Relaxed structures: GaAlN2

In GaAlN2, every Ga atom was replaced by B, Sc or In. Each began in the structure of GaAlN2, and the atoms and the lattice relaxed within its symmetry.

ScAlN2 (R3m), held on the lattice of GaAlN2, relaxed in PBEsol (VASP):
{"group": "R3m", "cell": {"a": 3.138, "c": 15.366}, "sites": [["Al", "3a", 0, 0, 0.5001], ["N", "3a", 0, 0, 0.382], ["N", "3a", 0, 0, 0.8679], ["Sc", "3a", 0, 0, 0.9999]]}
